Relaxed structures: C9H8BrNO

In C9H8BrNO, every O atom was replaced by S, Se or Te. Each began in the structure of C9H8BrNO, and the atoms and the lattice relaxed within its symmetry.

C9H8BrNO (P-1), relaxed in rVV10:
{"group": "P-1", "cell": {"a": 7.407, "b": 7.45, "c": 9.12, "alpha": 70.07, "beta": 66.75, "gamma": 61.45}, "sites": [["Br", "2i", 0.1985, 0.3023, 0.1343], ["C", "2i", 0.077, 0.1099, 0.588], ["C", "2i", 0.1419, 0.2503, 0.6338], ["C", "2i", 0.1918, 0.9005, 0.6763], ["C", "2i", 0.2004, 0.1272, 0.7967], ["C", "2i", 0.3247, 0.7054, 0.639], ["C", "2i", 0.3793, 0.7432, 0.8679], ["C", "2i", 0.4273, 0.0611, 0.7992], ["C", "2i", 0.454, 0.594, 0.7507], ["C", "2i", 0.4794, 0.1467, 0.1616], ["H", "2i", 0.011, 0.4031, 0.6477], ["H", "2i", 0.0834, 0.2059, 0.8989], ["H", "2i", 0.0974, 0.8443, 0.364], ["H", "2i", 0.1234, 0.1173, 0.4571], ["H", "2i", 0.2819, 0.2725, 0.5394], ["H", "2i", 0.3409, 0.6655, 0.996], ["H", "2i", 0.343, 0.6516, 0.5352], ["H", "2i", 0.4974, 0.1706, 0.7778], ["N", "2i", 0.1932, 0.921, 0.8203], ["O", "2i", 0.3999, 0.5831, 0.2419]]}
